Relaxed structures: MgLaCu2Al

In MgLaCu2Al, one La atom in 5 was replaced by Sr, Zr or Ba. All runs used one cell of 25 atoms, in which the atoms and the lattice relaxed.

MgLaCu2Al (I-4m2), relaxed in PBEsol:
{"group": "I-4m2", "cell": {"a": 4.135, "c": 11.262}, "sites": [["Al", "2c", 0, 0.5, 0.25], ["Cu", "4e", 0, 0, 0.3906], ["La", "2a", 0, 0, 0], ["Mg", "2d", 0, 0.5, 0.75]]}

MgLaCu2Al (I-4m2), relaxed in r2SCAN+rVV10:
{"group": "I-4m2", "cell": {"a": 4.158, "c": 11.313}, "sites": [["Al", "2c", 0, 0.5, 0.25], ["Cu", "4e", 0, 0, 0.3897], ["La", "2a", 0, 0, 0], ["Mg", "2d", 0, 0.5, 0.75]]}

MgLaCu2Al (I-4m2), relaxed in HISS:
{"group": "I-4m2", "cell": {"a": 4.199, "c": 11.511}, "sites": [["Al", "2c", 0, 0.5, 0.25], ["Cu", "4e", 0, 0, 0.3885], ["La", "2a", 0, 0, 0], ["Mg", "2d", 0, 0.5, 0.75]]}

MgLaCu2Al (I-4m2), relaxed in HSE06:
{"group": "I-4m2", "cell": {"a": 4.191, "c": 11.519}, "sites": [["Al", "2c", 0, 0.5, 0.25], ["Cu", "4e", 0, 0, 0.389], ["La", "2a", 0, 0, 0], ["Mg", "2d", 0, 0.5, 0.75]]}

Sr substituting for La in MgLaCu2Al (I-4m2), 1 in 5, relaxed in r2SCAN:
{"group": "I-4", "cell": {"a": 9.394, "c": 11.26}, "sites": [["Al", "2c", 0, 0.5, 0.25], ["Al", "8g", 0.1016, 0.7986, 0.7485], ["Cu", "4e", 0, 0, 0.3893], ["Cu", "8g", 0.0986, 0.3024, 0.8892], ["Cu", "8g", 0.101, 0.3027, 0.1125], ["La", "8g", 0.1015, 0.3, 0.4998], ["Mg", "2d", 0, 0.5, 0.75], ["Mg", "8g", 0.1, 0.8017, 0.2499], ["Sr", "2a", 0, 0, 0]]}

Sr substituting for La in MgLaCu2Al (I-4m2), 1 in 5, relaxed in PBEsol:
{"group": "I-4", "cell": {"a": 9.268, "c": 11.271}, "sites": [["Al", "2c", 0, 0.5, 0.25], ["Al", "8g", 0.1016, 0.7985, 0.7487], ["Cu", "4e", 0, 0, 0.3909], ["Cu", "8g", 0.0987, 0.3029, 0.891], ["Cu", "8g", 0.1012, 0.3034, 0.1106], ["La", "8g", 0.1018, 0.2996, 0.4999], ["Mg", "2d", 0, 0.5, 0.75], ["Mg", "8g", 0.0998, 0.8017, 0.2495], ["Sr", "2a", 0, 0, 0]]}

Sr substituting for La in MgLaCu2Al (I-4m2), 1 in 5, relaxed in r2SCAN+rVV10:
{"group": "I-4", "cell": {"a": 9.361, "c": 11.218}, "sites": [["Al", "2c", 0, 0.5, 0.25], ["Al", "8g", 0.1016, 0.7987, 0.7486], ["Cu", "4e", 0, 0, 0.3895], ["Cu", "8g", 0.0985, 0.3023, 0.8894], ["Cu", "8g", 0.101, 0.3026, 0.1122], ["La", "8g", 0.1015, 0.3, 0.4998], ["Mg", "2d", 0, 0.5, 0.75], ["Mg", "8g", 0.1, 0.8018, 0.2498], ["Sr", "2a", 0, 0, 0]]}

Sr substituting for La in MgLaCu2Al (I-4m2), 1 in 5, relaxed in HSE06:
{"group": "I-4", "cell": {"a": 9.397, "c": 11.536}, "sites": [["Al", "2c", 0, 0.5, 0.25], ["Al", "8g", 0.1026, 0.7982, 0.7476], ["Cu", "4e", 0, 0, 0.3896], ["Cu", "8g", 0.0974, 0.3024, 0.8894], ["Cu", "8g", 0.1009, 0.3029, 0.1126], ["La", "8g", 0.1019, 0.2993, 0.4997], ["Mg", "2d", 0, 0.5, 0.75], ["Mg", "8g", 0.1002, 0.8022, 0.2503], ["Sr", "2a", 0, 0, 0]]}

Zr substituting for La in MgLaCu2Al (I-4m2), 1 in 5, relaxed in r2SCAN:
{"group": "I-4", "cell": {"a": 9.183, "c": 11.316}, "sites": [["Al", "2c", 0, 0.5, 0.25], ["Al", "8g", 0.0984, 0.8027, 0.7492], ["Cu", "4e", 0, 0, 0.3914], ["Cu", "8g", 0.0944, 0.2862, 0.8925], ["Cu", "8g", 0.0971, 0.2861, 0.1082], ["La", "8g", 0.0992, 0.3032, 0.5003], ["Mg", "2d", 0, 0.5, 0.75], ["Mg", "8g", 0.1004, 0.7999, 0.2507], ["Zr", "2a", 0, 0, 0]]}

Zr substituting for La in MgLaCu2Al (I-4m2), 1 in 5, relaxed in PBEsol:
{"group": "I-4", "cell": {"a": 9.034, "c": 11.407}, "sites": [["Al", "2c", 0, 0.5, 0.25], ["Al", "8g", 0.0987, 0.8018, 0.7477], ["Cu", "4e", 0, 0, 0.3935], ["Cu", "8g", 0.0938, 0.2843, 0.8939], ["Cu", "8g", 0.0961, 0.2836, 0.1062], ["La", "8g", 0.0984, 0.3034, 0.5002], ["Mg", "2d", 0, 0.5, 0.75], ["Mg", "8g", 0.1007, 0.799, 0.2524], ["Zr", "2a", 0, 0, 0]]}

Zr substituting for La in MgLaCu2Al (I-4m2), 1 in 5, relaxed in r2SCAN+rVV10:
{"group": "I-4", "cell": {"a": 9.131, "c": 11.324}, "sites": [["Al", "2c", 0, 0.5, 0.25], ["Al", "8g", 0.0984, 0.8024, 0.7488], ["Cu", "4e", 0, 0, 0.3919], ["Cu", "8g", 0.0945, 0.2856, 0.8928], ["Cu", "8g", 0.0968, 0.2854, 0.1076], ["La", "8g", 0.0988, 0.3034, 0.5004], ["Mg", "2d", 0, 0.5, 0.75], ["Mg", "8g", 0.1004, 0.7995, 0.2511], ["Zr", "2a", 0, 0, 0]]}

Zr substituting for La in MgLaCu2Al (I-4m2), 1 in 5, relaxed in HSE06:
{"group": "I-4", "cell": {"a": 9.143, "c": 11.643}, "sites": [["Al", "2c", 0, 0.5, 0.25], ["Al", "8g", 0.0982, 0.8009, 0.7462], ["Cu", "4e", 0, 0, 0.3922], ["Cu", "8g", 0.0929, 0.2812, 0.8933], ["Cu", "8g", 0.0956, 0.2808, 0.1074], ["La", "8g", 0.0985, 0.3041, 0.5001], ["Mg", "2d", 0, 0.5, 0.75], ["Mg", "8g", 0.1007, 0.7987, 0.2525], ["Zr", "2a", 0, 0, 0]]}

Ba substituting for La in MgLaCu2Al (I-4m2), 1 in 5, relaxed in r2SCAN:
{"group": "I-4", "cell": {"a": 9.447, "c": 11.29}, "sites": [["Al", "2c", 0, 0.5, 0.25], ["Al", "8g", 0.1023, 0.7976, 0.7469], ["Ba", "2a", 0, 0, 0], ["Cu", "4e", 0, 0, 0.3886], ["Cu", "8g", 0.0994, 0.3056, 0.8884], ["Cu", "8g", 0.1011, 0.3059, 0.1134], ["La", "8g", 0.1, 0.2993, 0.4996], ["Mg", "2d", 0, 0.5, 0.75], ["Mg", "8g", 0.1006, 0.8014, 0.251]]}

Ba substituting for La in MgLaCu2Al (I-4m2), 1 in 5, relaxed in PBEsol:
{"group": "I-4", "cell": {"a": 9.312, "c": 11.299}, "sites": [["Al", "2c", 0, 0.5, 0.25], ["Al", "8g", 0.102, 0.7977, 0.7474], ["Ba", "2a", 0, 0, 0], ["Cu", "4e", 0, 0, 0.3904], ["Cu", "8g", 0.0997, 0.3058, 0.8905], ["Cu", "8g", 0.1014, 0.3063, 0.1111], ["La", "8g", 0.1006, 0.2993, 0.4996], ["Mg", "2d", 0, 0.5, 0.75], ["Mg", "8g", 0.1002, 0.8015, 0.2503]]}

Ba substituting for La in MgLaCu2Al (I-4m2), 1 in 5, relaxed in r2SCAN+rVV10:
{"group": "I-4", "cell": {"a": 9.408, "c": 11.254}, "sites": [["Al", "2c", 0, 0.5, 0.25], ["Al", "8g", 0.1024, 0.7976, 0.747], ["Ba", "2a", 0, 0, 0], ["Cu", "4e", 0, 0, 0.3889], ["Cu", "8g", 0.0993, 0.3055, 0.8888], ["Cu", "8g", 0.1012, 0.3058, 0.1131], ["La", "8g", 0.1001, 0.2994, 0.4995], ["Mg", "2d", 0, 0.5, 0.75], ["Mg", "8g", 0.1005, 0.8015, 0.2509]]}

Ba substituting for La in MgLaCu2Al (I-4m2), 1 in 5, relaxed in HISS:
{"group": "I-4", "cell": {"a": 9.528, "c": 11.405}, "sites": [["Al", "2c", 0, 0.5, 0.25], ["Al", "8g", 0.1032, 0.7973, 0.7457], ["Ba", "2a", 0, 0, 0], ["Cu", "4e", 0, 0, 0.3874], ["Cu", "8g", 0.098, 0.3051, 0.8871], ["Cu", "8g", 0.1012, 0.305, 0.1157], ["La", "8g", 0.0996, 0.2992, 0.4991], ["Mg", "2d", 0, 0.5, 0.75], ["Mg", "8g", 0.1011, 0.802, 0.2519]]}

Ba substituting for La in MgLaCu2Al (I-4m2), 1 in 5, relaxed in HSE06:
{"group": "I-4", "cell": {"a": 9.45, "c": 11.559}, "sites": [["Al", "2c", 0, 0.5, 0.25], ["Al", "8g", 0.1031, 0.7975, 0.7462], ["Ba", "2a", 0, 0, 0], ["Cu", "4e", 0, 0, 0.389], ["Cu", "8g", 0.0988, 0.3058, 0.8884], ["Cu", "8g", 0.1013, 0.306, 0.1136], ["La", "8g", 0.1004, 0.2994, 0.4994], ["Mg", "2d", 0, 0.5, 0.75], ["Mg", "8g", 0.1006, 0.802, 0.2515]]}
